Relaxed structures: Sr3NbTi2O9

In Sr3NbTi2O9, one O atom in 27 (next to 2 Ti) was replaced by N, S or Cl. All runs used one cell of 45 atoms, in which the atoms and the lattice relaxed.

Sr3NbTi2O9 (P-3m1), relaxed in r2SCAN:
{"group": "P-3m1", "cell": {"a": 5.587, "c": 6.851}, "sites": [["Nb", "1b", 0, 0, 0.5], ["O", "3e", 0, 0.5, 0], ["O", "6i", 0.1677, 0.3353, 0.6682], ["Sr", "1a", 0, 0, 0], ["Sr", "2d", "1/3", "2/3", 0.3278], ["Ti", "2d", "1/3", "2/3", 0.8402]]}

Sr3NbTi2O9 (P-3m1), relaxed in PBEsol:
{"group": "P-3m1", "cell": {"a": 5.562, "c": 6.821}, "sites": [["Nb", "1b", 0, 0, 0.5], ["O", "3e", 0, 0.5, 0], ["O", "6i", 0.1679, 0.3357, 0.6684], ["Sr", "1a", 0, 0, 0], ["Sr", "2d", "1/3", "2/3", 0.3275], ["Ti", "2d", "1/3", "2/3", 0.8401]]}

Sr3NbTi2O9 (P-3m1), relaxed in HSE06:
{"group": "P-3m1", "cell": {"a": 5.569, "c": 6.828}, "sites": [["Nb", "1b", 0, 0, 0.5], ["O", "3e", 0, 0.5, 0], ["O", "6i", 0.1676, 0.3352, 0.6681], ["Sr", "1a", 0, 0, 0], ["Sr", "2d", "1/3", "2/3", 0.3276], ["Ti", "2d", "1/3", "2/3", 0.8398]]}

Sr3NbTi2O9 (P-3m1), relaxed in HISS:
{"group": "P-3m1", "cell": {"a": 5.547, "c": 6.803}, "sites": [["Nb", "1b", 0, 0, 0.5], ["O", "3e", 0, 0.5, 0], ["O", "6i", 0.1676, 0.3352, 0.6681], ["Sr", "1a", 0, 0, 0], ["Sr", "2d", "1/3", "2/3", 0.3274], ["Ti", "2d", "1/3", "2/3", 0.8397]]}

N substituting for O (next to 2 Ti) in Sr3NbTi2O9 (P-3m1), 1 in 27, relaxed in r2SCAN:
45
Lattice="5.5834 0.0128 6.8558 -2.7924 4.8608 6.8654 -2.7932 -4.8366 6.848" pbc="T T T"
Nb -0.004 0.02 3.434
O -1.409 -0.833 4.563
O 1.406 -0.824 4.567
O -0.015 1.585 4.585
O -1.407 2.402 6.848
O 1.402 2.395 6.841
O -1.404 -2.371 6.872
O 1.406 -2.377 6.865
Sr -0.001 0.012 6.856
O 2.804 0.012 6.856
Sr 5.579 0.013 6.86
Ti 0.001 -3.28 7.9
Ti 2.785 1.635 7.94
Ti -2.789 1.637 7.951
Sr -2.777 -1.606 9.119
O 0.014 -1.56 9.128
Sr 2.778 -1.604 9.101
O -1.408 0.848 9.146
O 4.174 0.84 9.136
Sr -0.004 3.245 9.122
O -2.783 3.26 9.108
O -1.395 -3.981 9.157
O 1.407 0.858 9.15
Nb 0.003 0.004 10.279
Sr -0.018 -3.206 11.441
O -4.188 -0.84 11.394
O -1.4 -0.831 11.404
O 1.408 -0.803 11.433
O 1.387 4.037 11.433
O 2.809 -3.233 11.47
Sr -2.79 1.64 11.456
O -0.011 1.626 11.47
Sr 2.804 1.642 11.468
Ti 2.796 -1.598 12.628
Ti -0.005 3.248 12.627
Ti -2.795 -1.532 12.661
O 1.394 -2.4 13.708
N -2.793 0.024 13.713
Sr 0.003 0.025 13.709
O 2.778 0.026 13.713
O 1.395 2.449 13.717
O -0.02 -1.566 15.947
O -1.399 0.889 16.033
O 1.403 0.862 16.002
Nb -0.002 0.031 17.141

N substituting for O (next to 2 Ti) in Sr3NbTi2O9 (P-3m1), 1 in 27, relaxed in PBEsol:
45
Lattice="5.5579 0.0134 6.8258 -2.7796 4.8401 6.8357 -2.7803 -4.8146 6.8174" pbc="T T T"
Nb -0.004 0.017 3.418
O -1.404 -0.835 4.541
O 1.402 -0.823 4.546
O -0.017 1.578 4.573
Sr -2.775 -4.814 6.821
O -1.396 -2.357 6.844
O 1.399 -2.365 6.836
Sr -0.001 0.013 6.826
O 2.792 0.012 6.826
O -1.4 2.391 6.817
O 1.395 2.383 6.808
Ti 0.001 -3.256 7.871
Ti -2.777 1.63 7.916
Ti 2.774 1.628 7.906
O -1.386 -3.956 9.119
Sr -2.764 -1.599 9.078
O 0.016 -1.552 9.079
Sr 2.765 -1.596 9.059
O -1.403 0.849 9.106
O 4.152 0.843 9.098
O 1.403 0.861 9.111
Sr -0.004 3.236 9.072
O -2.769 3.25 9.061
Nb 0.003 0.009 10.234
O -4.166 -0.842 11.341
Sr -0.018 -3.19 11.392
O 2.798 -3.222 11.428
O -1.396 -0.833 11.351
O 1.404 -0.804 11.381
Sr -2.777 1.63 11.416
O -0.012 1.616 11.427
Sr 2.791 1.635 11.42
O 1.379 4.014 11.381
Ti 2.782 -1.589 12.572
Ti -2.782 -1.532 12.599
Ti -0.004 3.236 12.572
O 1.388 -2.388 13.648
Sr -0.006 0.026 13.649
N -2.781 0.026 13.653
O 2.764 0.027 13.652
O 1.388 2.44 13.657
O -0.022 -1.554 15.868
O 1.398 0.866 15.933
O -1.395 0.894 15.965
Nb -0.002 0.032 17.066

N substituting for O (next to 2 Ti) in Sr3NbTi2O9 (P-3m1), 1 in 27, relaxed in HSE06:
45
Lattice="5.5649 0.0129 6.8327 -2.7832 4.8444 6.8424 -2.7843 -4.8205 6.8251" pbc="T T T"
Sr 0 0 0.004
Nb -0.005 0.019 3.423
O -1.404 -0.826 4.549
O 1.401 -0.819 4.553
O -0.014 1.579 4.564
O -1.401 -2.365 6.846
O 1.402 -2.37 6.84
Sr -0.001 0.012 6.833
O 2.793 0.012 6.832
O -1.404 2.395 6.827
O 1.399 2.389 6.821
Ti 0.001 -3.272 7.874
Ti -2.78 1.63 7.926
Ti 2.776 1.63 7.916
O -1.391 -3.974 9.124
Sr -2.767 -1.601 9.088
O 0.012 -1.555 9.103
Sr 2.769 -1.599 9.07
O -1.403 0.843 9.114
O 4.161 0.833 9.104
O 1.402 0.851 9.117
O -2.776 3.246 9.082
Sr -0.005 3.237 9.088
Nb 0.004 0.005 10.244
Sr -0.018 -3.195 11.404
O 2.796 -3.218 11.426
O -4.176 -0.831 11.359
O -1.394 -0.822 11.368
O 1.402 -0.796 11.395
Sr -2.78 1.632 11.421
O -0.009 1.623 11.428
Sr 2.794 1.637 11.43
O 1.383 4.026 11.395
Ti 2.787 -1.593 12.584
Ti -2.787 -1.524 12.618
Ti -0.005 3.239 12.583
O 1.39 -2.392 13.662
N -2.785 0.024 13.667
Sr -0.002 0.025 13.663
O 2.77 0.026 13.668
O 1.39 2.441 13.671
O -0.017 -1.565 15.899
O 1.397 0.856 15.947
O -1.393 0.879 15.975
Nb -0.002 0.031 17.084

N substituting for O (next to 2 Ti) in Sr3NbTi2O9 (P-3m1), 1 in 27, relaxed in HISS:
45
Lattice="5.5442 0.0108 6.8063 -2.7729 4.8226 6.8145 -2.7741 -4.803 6.8002" pbc="T T T"
Sr -0.002 0 0.004
Nb -0.006 0.018 3.41
O -1.398 -0.823 4.532
O 1.396 -0.816 4.535
O -0.014 1.573 4.548
O -1.397 -2.358 6.819
O 1.397 -2.364 6.812
Sr -0.001 0.01 6.807
O 2.783 0.009 6.805
O -1.399 2.384 6.802
O 1.395 2.379 6.795
Ti 0.001 -3.264 7.842
Ti -2.771 1.619 7.896
Ti 2.767 1.623 7.886
Sr 2.757 -1.596 9.033
O -2.765 3.23 9.047
O -1.387 -3.961 9.091
Sr -2.756 -1.598 9.052
O 0.012 -1.552 9.066
O -1.398 0.836 9.079
O 1.396 0.844 9.082
O 4.146 0.827 9.07
Sr -0.005 3.22 9.052
Nb 0.004 0.002 10.204
O -4.162 -0.829 11.316
O -1.389 -0.822 11.323
O 1.377 4.006 11.35
Sr -0.02 -3.184 11.362
O 2.784 -3.207 11.382
O 1.396 -0.796 11.351
Sr -2.77 1.623 11.377
O -0.009 1.613 11.382
Sr 2.785 1.627 11.387
Ti 2.776 -1.592 12.534
Ti -0.004 3.223 12.533
Ti -2.777 -1.519 12.572
O 1.384 -2.386 13.61
N -2.774 0.02 13.614
Sr 0 0.02 13.61
O 2.76 0.022 13.615
O 1.385 2.427 13.617
O -0.016 -1.565 15.839
O 1.392 0.848 15.885
O -1.387 0.869 15.913
Nb -0.002 0.025 17.018

S substituting for O (next to 2 Ti) in Sr3NbTi2O9 (P-3m1), 1 in 27, relaxed in r2SCAN:
45
Lattice="5.5874 0.0904 6.907 -2.7896 5.0267 6.9677 -2.791 -4.848 6.8408" pbc="T T T"
Nb 0.018 0.025 3.39
O -1.407 -0.869 4.521
O 1.411 -0.823 4.56
O -0.081 1.537 4.654
O -1.407 2.414 6.846
O 1.39 2.376 6.825
Sr 0.002 0.09 6.905
O 2.833 0.087 6.914
Sr 5.453 0.07 6.884
O -1.385 -2.197 6.986
O 1.411 -2.234 6.964
Ti -2.761 1.751 7.992
Ti 2.762 1.769 8.012
Ti 0.013 -2.944 8.134
Sr -2.832 -1.505 9.123
O -2.716 3.469 9.13
Sr 2.807 -1.491 9.167
O 0.086 -1.358 9.157
O 4.178 0.973 9.203
O -1.385 -3.786 9.288
O -1.406 1.002 9.25
O 1.412 1.048 9.289
Sr 0.028 3.325 9.316
Nb -0.013 0.155 10.42
O -4.196 -0.889 11.343
O -1.402 -0.883 11.363
Sr 0.045 -3.164 11.528
O 1.414 -0.703 11.514
Sr -2.813 1.881 11.462
O 1.384 4.213 11.543
O 2.89 -3.246 11.609
O -0.069 1.737 11.648
Sr 2.785 1.761 11.551
Ti -2.8 -1.725 12.517
Ti 2.83 -1.5 12.705
Ti -0.024 3.455 12.786
O 1.4 -2.289 13.779
S -2.788 0.179 13.809
Sr 0.139 0.2 13.833
O 2.759 0.183 13.803
O 1.401 2.648 13.842
O -0.089 -1.332 15.949
O 1.418 1.084 16.142
O -1.38 1.247 16.275
Nb 0.006 0.224 17.263

S substituting for O (next to 2 Ti) in Sr3NbTi2O9 (P-3m1), 1 in 27, relaxed in PBEsol:
45
Lattice="5.5619 0.0871 6.8746 -2.776 4.9985 6.9322 -2.7773 -4.8265 6.8101" pbc="T T T"
Nb 0.016 0.017 3.37
O -1.403 -0.879 4.491
O 1.406 -0.827 4.535
O -0.088 1.517 4.639
Sr 5.426 0.063 6.85
O -1.399 2.403 6.813
O 1.382 2.361 6.791
O 1.404 -2.23 6.932
Sr 0.003 0.086 6.872
O 2.817 0.084 6.883
O -1.376 -2.188 6.953
Ti -2.747 1.739 7.954
Ti 2.75 1.761 7.976
Ti 0.013 -2.931 8.1
Sr -2.817 -1.502 9.077
Sr 2.792 -1.487 9.117
O 0.094 -1.344 9.106
O -2.698 3.449 9.074
O -1.376 -3.762 9.248
O -1.4 1 9.209
O 4.158 0.968 9.157
O 1.408 1.052 9.254
Sr 0.03 3.304 9.265
Nb -0.011 0.156 10.375
O -4.173 -0.895 11.287
O -1.396 -0.892 11.307
Sr -2.8 1.867 11.412
Sr 0.045 -3.152 11.478
O 1.41 -0.708 11.463
Sr 2.776 1.747 11.502
O 1.377 4.181 11.486
O 2.879 -3.24 11.566
O -0.072 1.723 11.603
Ti -2.785 -1.723 12.454
Ti 2.818 -1.502 12.643
Ti -0.024 3.433 12.723
O 1.395 -2.283 13.715
S -2.774 0.172 13.743
O 2.75 0.176 13.736
Sr 0.142 0.197 13.769
O 1.396 2.629 13.776
O -0.088 -1.327 15.864
O 1.415 1.077 16.066
O -1.375 1.24 16.2
Nb 0.007 0.216 17.181

S substituting for O (next to 2 Ti) in Sr3NbTi2O9 (P-3m1), 1 in 27, relaxed in HSE06:
45
Lattice="5.5667 0.0939 6.8833 -2.7794 5.0151 6.9465 -2.7806 -4.8293 6.8146" pbc="T T T"
Nb 0.018 0.03 3.382
O -1.403 -0.855 4.514
O 1.404 -0.812 4.548
O -0.073 1.547 4.627
O -1.403 2.408 6.824
O 1.387 2.375 6.805
O 1.408 -2.222 6.938
Sr 0.002 0.093 6.881
O 2.824 0.092 6.888
Sr 5.436 0.077 6.862
O -1.383 -2.188 6.958
Ti -2.749 1.755 7.967
Ti 2.75 1.764 7.984
Ti 0.012 -2.934 8.108
Sr -2.824 -1.494 9.09
Sr 2.8 -1.482 9.135
O 0.077 -1.36 9.135
O -2.711 3.455 9.108
O -1.381 -3.785 9.244
O -1.4 0.999 9.215
O 1.407 1.042 9.248
O 4.163 0.967 9.171
Sr 0.028 3.322 9.284
Nb -0.013 0.157 10.381
O -4.181 -0.871 11.31
O -1.396 -0.858 11.334
Sr -2.803 1.879 11.425
Sr 0.048 -3.149 11.487
O 1.408 -0.687 11.476
Sr 2.772 1.762 11.511
O 1.381 4.214 11.507
O 2.875 -3.222 11.559
O -0.064 1.747 11.601
Ti -2.788 -1.709 12.47
Ti 2.821 -1.483 12.662
Ti -0.026 3.447 12.743
O 1.395 -2.274 13.73
S -2.778 0.186 13.762
Sr 0.135 0.204 13.785
O 2.747 0.189 13.758
O 1.396 2.648 13.796
O -0.085 -1.327 15.902
O 1.41 1.081 16.086
O -1.374 1.243 16.214
Nb 0.006 0.233 17.204

S substituting for O (next to 2 Ti) in Sr3NbTi2O9 (P-3m1), 1 in 27, relaxed in HISS:
45
Lattice="5.5462 0.0929 6.8573 -2.7695 4.9955 6.92 -2.7715 -4.8131 6.7903" pbc="T T T"
Nb 0.018 0.034 3.372
O -1.4 -0.848 4.501
O 1.398 -0.81 4.531
O -0.066 1.544 4.608
Sr 5.416 0.078 6.838
O -1.4 2.396 6.801
O 1.383 2.368 6.783
O -1.379 -2.184 6.929
O 1.404 -2.213 6.911
Sr 0.002 0.092 6.856
O 2.813 0.092 6.863
Ti -2.739 1.751 7.939
Ti 2.738 1.755 7.954
Ti 0.012 -2.931 8.075
Sr -2.813 -1.49 9.056
Sr 2.789 -1.477 9.1
O 0.07 -1.361 9.104
O 4.148 0.963 9.138
O -2.706 3.435 9.077
O -1.377 -3.779 9.206
O -1.394 0.993 9.18
O 1.404 1.032 9.211
Sr 0.025 3.307 9.249
Nb -0.014 0.149 10.34
O -4.168 -0.869 11.27
O -1.391 -0.85 11.296
Sr 0.045 -3.139 11.446
O 1.402 -0.687 11.431
Sr -2.791 1.872 11.383
O 2.863 -3.209 11.514
Sr 2.76 1.753 11.469
O 1.376 4.202 11.463
O -0.06 1.744 11.555
Ti -2.78 -1.699 12.427
Ti 2.812 -1.479 12.615
Ti -0.027 3.428 12.693
O 1.389 -2.268 13.68
S -2.769 0.183 13.711
Sr 0.134 0.198 13.731
O 2.736 0.184 13.706
O 1.39 2.636 13.745
O -0.085 -1.328 15.846
O 1.404 1.07 16.026
O -1.369 1.235 16.152
Nb 0.004 0.229 17.14

Cl substituting for O (next to 2 Ti) in Sr3NbTi2O9 (P-3m1), 1 in 27, relaxed in r2SCAN:
45
Lattice="5.5925 0.0916 6.9097 -2.7878 5.0288 6.9678 -2.791 -4.8509 6.8407" pbc="T T T"
Nb 0.02 0.005 3.373
O -1.402 -0.863 4.519
O 1.407 -0.834 4.557
O -0.048 1.551 4.619
O -1.389 2.449 6.844
O 1.379 2.426 6.844
Sr 0.005 0.09 6.906
O 2.808 0.092 6.914
Sr 5.402 0.073 6.881
O 1.398 -2.269 6.969
O -1.37 -2.246 6.968
Ti -2.754 1.758 7.999
Ti 2.765 1.775 8.029
Ti 0.013 -2.899 8.175
Sr -2.836 -1.507 9.11
O -2.72 3.448 9.128
O -1.368 -3.839 9.236
Sr 2.813 -1.488 9.163
O 0.057 -1.372 9.193
O 4.182 0.962 9.19
O -1.398 1.014 9.255
O 1.411 1.043 9.293
Sr 0.041 3.311 9.356
Nb -0.011 0.175 10.44
O -4.181 -0.851 11.383
O -1.414 -0.833 11.416
Sr -2.82 1.897 11.424
Sr 0.054 -3.165 11.543
O 1.419 -0.691 11.532
O 2.876 -3.23 11.587
Sr 2.789 1.759 11.559
O 1.385 4.225 11.555
O -0.058 1.76 11.652
Ti -2.795 -1.772 12.478
Ti 2.836 -1.503 12.693
Ti -0.025 3.45 12.781
O 1.405 -2.29 13.781
Cl -2.785 0.179 13.81
Sr 0.199 0.198 13.841
O 2.793 0.179 13.808
O 1.407 2.65 13.845
O -0.066 -1.35 15.975
O 1.428 1.075 16.134
O -1.388 1.208 16.238
Nb 0.011 0.225 17.265

Cl substituting for O (next to 2 Ti) in Sr3NbTi2O9 (P-3m1), 1 in 27, relaxed in PBEsol:
45
Lattice="5.567 0.0889 6.8763 -2.7742 5.0005 6.9317 -2.778 -4.829 6.8089" pbc="T T T"
Nb 0.019 -0.001 3.352
O -1.398 -0.869 4.49
O 1.401 -0.837 4.533
O -0.051 1.534 4.599
Sr 5.371 0.069 6.846
O -1.382 2.435 6.809
O 1.371 2.41 6.81
O 1.392 -2.261 6.936
O -1.361 -2.237 6.935
Sr 0.005 0.087 6.872
O 2.794 0.09 6.88
Ti -2.74 1.744 7.96
Ti 2.752 1.767 7.992
Ti 0.014 -2.888 8.137
Sr -2.821 -1.505 9.064
Sr 2.797 -1.483 9.114
O 0.061 -1.361 9.146
O 4.162 0.956 9.141
O -2.705 3.425 9.073
O -1.359 -3.818 9.193
O -1.391 1.011 9.212
O 1.408 1.043 9.254
Sr 0.043 3.289 9.309
Nb -0.01 0.175 10.393
O -4.16 -0.856 11.326
O -1.409 -0.837 11.361
Sr -2.807 1.885 11.367
Sr 0.053 -3.151 11.49
O 2.864 -3.22 11.539
O 1.415 -0.694 11.48
Sr 2.78 1.746 11.507
O 1.377 4.196 11.498
O -0.059 1.749 11.603
Ti -2.782 -1.767 12.417
Ti 2.825 -1.505 12.629
Ti -0.025 3.43 12.716
O 1.399 -2.283 13.715
Cl -2.771 0.173 13.743
O 2.783 0.173 13.74
Sr 0.206 0.193 13.775
O 1.401 2.631 13.776
O -0.065 -1.347 15.891
O 1.426 1.067 16.054
O -1.383 1.201 16.159
Nb 0.012 0.217 17.181

Cl substituting for O (next to 2 Ti) in Sr3NbTi2O9 (P-3m1), 1 in 27, relaxed in HSE06:
45
Lattice="5.5723 0.0955 6.8862 -2.7774 5.0174 6.9467 -2.781 -4.8324 6.8145" pbc="T T T"
Nb 0.022 0.011 3.364
O -1.398 -0.853 4.511
O 1.402 -0.823 4.545
O -0.042 1.56 4.594
O -1.385 2.441 6.82
O 1.375 2.424 6.821
O 1.394 -2.254 6.944
O -1.366 -2.237 6.943
Sr 0.005 0.093 6.882
O 2.8 0.098 6.89
Sr 5.381 0.079 6.859
Ti -2.74 1.764 7.976
Ti 2.755 1.768 8.003
Ti 0.009 -2.888 8.149
Sr -2.828 -1.496 9.077
Sr 2.805 -1.478 9.13
O -2.714 3.434 9.104
O -1.362 -3.832 9.195
O 0.051 -1.373 9.171
O -1.392 1.01 9.22
O 4.166 0.96 9.157
O 1.407 1.04 9.254
Sr 0.042 3.305 9.329
Nb -0.012 0.176 10.401
O -4.167 -0.836 11.347
O -1.409 -0.814 11.384
Sr -2.81 1.9 11.383
O 2.864 -3.21 11.539
Sr 0.056 -3.15 11.503
O 1.415 -0.677 11.494
Sr 2.777 1.76 11.521
O 1.383 4.225 11.519
O -0.054 1.77 11.607
Ti -2.781 -1.757 12.431
Ti 2.827 -1.485 12.648
Ti -0.028 3.441 12.736
O 1.4 -2.275 13.733
Cl -2.775 0.186 13.763
Sr 0.201 0.203 13.792
O 2.781 0.184 13.762
O 1.402 2.65 13.799
O -0.063 -1.34 15.926
O 1.421 1.075 16.079
O -1.382 1.208 16.179
Nb 0.012 0.234 17.206

Cl substituting for O (next to 2 Ti) in Sr3NbTi2O9 (P-3m1), 1 in 27, relaxed in HISS:
45
Lattice="5.5515 0.0955 6.86 -2.7668 4.9986 6.9204 -2.7711 -4.8149 6.7888" pbc="T T T"
Nb 0.021 0.017 3.356
O -1.396 -0.849 4.497
O 1.397 -0.817 4.529
O -0.041 1.558 4.576
Sr 5.365 0.077 6.836
O -1.382 2.434 6.799
O 1.371 2.417 6.799
O -1.362 -2.231 6.914
O 1.391 -2.247 6.914
Sr 0.005 0.093 6.856
O 2.79 0.098 6.862
Ti -2.729 1.759 7.947
Ti 2.745 1.762 7.974
Ti 0.008 -2.884 8.116
Sr -2.816 -1.49 9.042
Sr 2.795 -1.472 9.095
O 0.05 -1.372 9.136
O 4.151 0.955 9.122
O -2.707 3.417 9.073
O -1.358 -3.821 9.159
O -1.388 1.003 9.184
O 1.405 1.035 9.215
Sr 0.038 3.293 9.29
Nb -0.012 0.169 10.357
O -4.152 -0.829 11.308
O -1.404 -0.808 11.343
Sr -2.796 1.892 11.343
O 2.849 -3.195 11.493
Sr 0.054 -3.139 11.46
O 1.41 -0.674 11.451
Sr 2.765 1.753 11.478
O 1.38 4.211 11.474
O -0.051 1.767 11.56
Ti -2.77 -1.745 12.386
Ti 2.816 -1.48 12.599
Ti -0.029 3.426 12.687
O 1.395 -2.267 13.681
Cl -2.764 0.185 13.711
Sr 0.196 0.204 13.737
O 2.77 0.183 13.711
O 1.397 2.64 13.747
O -0.06 -1.338 15.869
O 1.414 1.069 16.02
O -1.377 1.199 16.114
Nb 0.011 0.233 17.141
